Relaxed structures: LaAlO3

In LaAlO3, one Al atom in 14 was replaced by Zn or Hg. All runs used one cell of 70 atoms, in which the atoms and the lattice relaxed.

LaAlO3 (R-3c), relaxed in r2SCAN+D4:
{"group": "R-3c", "cell": {"a": 5.355, "c": 13.078}, "sites": [["Al", "6b", 0, 0, 0], ["La", "6a", 0, 0, 0.25], ["O", "18e", 0, 0.4708, 0.25]]}

Zn substituting for Al in LaAlO3 (R-3c), 1 in 14, spin-polarized, relaxed in r2SCAN:
{"group": "R-3", "cell": {"a": 14.259, "c": 13.132}, "sites": [["Al", "3b", 0, 0, 0.5], ["Al", "18f", 0.0473, 0.8095, 0.6667], ["Al", "18f", 0.0479, 0.8075, 0.1682], ["La", "6c", 0, 0, 0.2483], ["La", "18f", 0.047, 0.8098, 0.9172], ["La", "18f", 0.0473, 0.8101, 0.4167], ["O", "18f", 0.0065, 0.888, 0.0871], ["O", "18f", 0.0089, 0.4946, 0.7505], ["O", "18f", 0.017, 0.3884, 0.5823], ["O", "18f", 0.0291, 0.4197, 0.0829], ["O", "18f", 0.0374, 0.914, 0.5833], ["O", "18f", 0.0668, 0.1996, 0.2504], ["O", "18f", 0.0762, 0.2302, 0.7482], ["Zn", "3a", 0, 0, 0]]}

Zn substituting for Al in LaAlO3 (R-3c), 1 in 14, spin-polarized, relaxed in PBEsol:
{"group": "R-3", "cell": {"a": 14.219, "c": 13.065}, "sites": [["Al", "3b", 0, 0, 0.5], ["Al", "18f", 0.0473, 0.8096, 0.6668], ["Al", "18f", 0.0479, 0.8076, 0.1682], ["La", "6c", 0, 0, 0.2479], ["La", "18f", 0.047, 0.8097, 0.9173], ["La", "18f", 0.0472, 0.8102, 0.4167], ["O", "18f", 0.0041, 0.8864, 0.0869], ["O", "18f", 0.0103, 0.4939, 0.7505], ["O", "18f", 0.0162, 0.3862, 0.5822], ["O", "18f", 0.0299, 0.422, 0.0829], ["O", "18f", 0.0395, 0.9153, 0.5833], ["O", "18f", 0.066, 0.1974, 0.2503], ["O", "18f", 0.0768, 0.2322, 0.7481], ["Zn", "3a", 0, 0, 0]]}

Zn substituting for Al in LaAlO3 (R-3c), 1 in 14, spin-polarized, relaxed in r2SCAN+D4:
{"group": "R-3", "cell": {"a": 14.222, "c": 13.099}, "sites": [["Al", "3b", 0, 0, 0.5], ["Al", "18f", 0.0473, 0.8096, 0.6667], ["Al", "18f", 0.0479, 0.8075, 0.1682], ["La", "6c", 0, 0, 0.2484], ["La", "18f", 0.0471, 0.8098, 0.9172], ["La", "18f", 0.0473, 0.8101, 0.4167], ["O", "18f", 0.0069, 0.8883, 0.087], ["O", "18f", 0.0087, 0.4947, 0.7505], ["O", "18f", 0.0172, 0.3888, 0.5823], ["O", "18f", 0.0291, 0.4194, 0.0829], ["O", "18f", 0.0372, 0.9138, 0.5833], ["O", "18f", 0.0669, 0.1999, 0.2504], ["O", "18f", 0.0761, 0.2298, 0.7482], ["Zn", "3a", 0, 0, 0]]}

Hg substituting for Al in LaAlO3 (R-3c), 1 in 14, spin-polarized, relaxed in r2SCAN:
{"group": "R-3", "cell": {"a": 14.369, "c": 13.19}, "sites": [["Al", "3b", 0, 0, 0.5], ["Al", "18f", 0.047, 0.8099, 0.6672], ["Al", "18f", 0.0487, 0.8061, 0.1702], ["Hg", "3a", 0, 0, 0], ["La", "6c", 0, 0, 0.2522], ["La", "18f", 0.0465, 0.8048, 0.917], ["La", "18f", 0.0472, 0.811, 0.417], ["O", "18f", 0.0022, 0.1256, 0.9096], ["O", "18f", 0.0095, 0.493, 0.7517], ["O", "18f", 0.0129, 0.383, 0.5803], ["O", "18f", 0.0301, 0.422, 0.0819], ["O", "18f", 0.0378, 0.9147, 0.5833], ["O", "18f", 0.0659, 0.196, 0.2504], ["O", "18f", 0.0762, 0.2334, 0.7447]]}

Hg substituting for Al in LaAlO3 (R-3c), 1 in 14, spin-polarized, relaxed in PBEsol:
{"group": "R-3", "cell": {"a": 14.333, "c": 13.115}, "sites": [["Al", "3b", 0, 0, 0.5], ["Al", "18f", 0.047, 0.81, 0.6675], ["Al", "18f", 0.0487, 0.8061, 0.1701], ["Hg", "3a", 0, 0, 0], ["La", "6c", 0, 0, 0.252], ["La", "18f", 0.046, 0.8041, 0.9175], ["La", "18f", 0.0472, 0.8113, 0.417], ["O", "18f", 0.0049, 0.1279, 0.9108], ["O", "18f", 0.0103, 0.4924, 0.7516], ["O", "18f", 0.012, 0.3809, 0.5799], ["O", "18f", 0.0308, 0.424, 0.0815], ["O", "18f", 0.0392, 0.9157, 0.5834], ["O", "18f", 0.065, 0.1938, 0.2497], ["O", "18f", 0.0761, 0.2346, 0.7445]]}

Hg substituting for Al in LaAlO3 (R-3c), 1 in 14, spin-polarized, relaxed in r2SCAN+D4:
{"group": "R-3", "cell": {"a": 14.334, "c": 13.157}, "sites": [["Al", "3b", 0, 0, 0.5], ["Al", "18f", 0.047, 0.8099, 0.6672], ["Al", "18f", 0.0487, 0.8061, 0.1702], ["Hg", "3a", 0, 0, 0], ["La", "6c", 0, 0, 0.2521], ["La", "18f", 0.0465, 0.8049, 0.917], ["La", "18f", 0.0473, 0.811, 0.417], ["O", "18f", 0.002, 0.1255, 0.9096], ["O", "18f", 0.0094, 0.4931, 0.7517], ["O", "18f", 0.013, 0.3832, 0.5803], ["O", "18f", 0.0301, 0.4219, 0.0819], ["O", "18f", 0.0377, 0.9146, 0.5833], ["O", "18f", 0.0659, 0.1961, 0.2504], ["O", "18f", 0.0761, 0.2333, 0.7448]]}
